Relaxed structures: In4GaAlN6

In In4GaAlN6, every N atom was replaced by P, As or Sb. Each began in the structure of In4GaAlN6, and the atoms and the lattice relaxed within its symmetry.

In4GaAlP6 (P3m1), relaxed in PBEsol (VASP):
{"group": "P3m1", "cell": {"a": 4.045, "c": 20.009}, "sites": [["Al", "1b", "1/3", "2/3", 0.9965], ["Ga", "1b", "1/3", "2/3", 0.6686], ["In", "1b", "1/3", "2/3", 0.3319], ["In", "1c", "2/3", "1/3", 0.1591], ["In", "1c", "2/3", "1/3", 0.5046], ["In", "1c", "2/3", "1/3", 0.8318], ["P", "1b", "1/3", "2/3", 0.2052], ["P", "1b", "1/3", "2/3", 0.5505], ["P", "1b", "1/3", "2/3", 0.8782], ["P", "1c", "2/3", "1/3", 0.0315], ["P", "1c", "2/3", "1/3", 0.3778], ["P", "1c", "2/3", "1/3", 0.7044]]}

In4GaAlAs6 (P3m1), relaxed in PBEsol (VASP):
{"group": "P3m1", "cell": {"a": 4.196, "c": 20.776}, "sites": [["Al", "1b", "1/3", "2/3", 0.9966], ["As", "1b", "1/3", "2/3", 0.2052], ["As", "1b", "1/3", "2/3", 0.5502], ["As", "1b", "1/3", "2/3", 0.878], ["As", "1c", "2/3", "1/3", 0.0318], ["As", "1c", "2/3", "1/3", 0.3776], ["As", "1c", "2/3", "1/3", 0.7046], ["Ga", "1b", "1/3", "2/3", 0.6689], ["In", "1b", "1/3", "2/3", 0.3318], ["In", "1c", "2/3", "1/3", 0.1591], ["In", "1c", "2/3", "1/3", 0.5044], ["In", "1c", "2/3", "1/3", 0.8318]]}

In4GaAlSb6 (P3m1), relaxed in PBEsol (VASP):
{"group": "P3m1", "cell": {"a": 4.51, "c": 22.296}, "sites": [["Al", "1b", "1/3", "2/3", 0.9968], ["Ga", "1b", "1/3", "2/3", 0.6689], ["In", "1b", "1/3", "2/3", 0.3321], ["In", "1c", "2/3", "1/3", 0.1602], ["In", "1c", "2/3", "1/3", 0.5039], ["In", "1c", "2/3", "1/3", 0.8311], ["Sb", "1b", "1/3", "2/3", 0.2057], ["Sb", "1b", "1/3", "2/3", 0.5492], ["Sb", "1b", "1/3", "2/3", 0.8769], ["Sb", "1c", "2/3", "1/3", 0.0333], ["Sb", "1c", "2/3", "1/3", 0.3774], ["Sb", "1c", "2/3", "1/3", 0.7043]]}
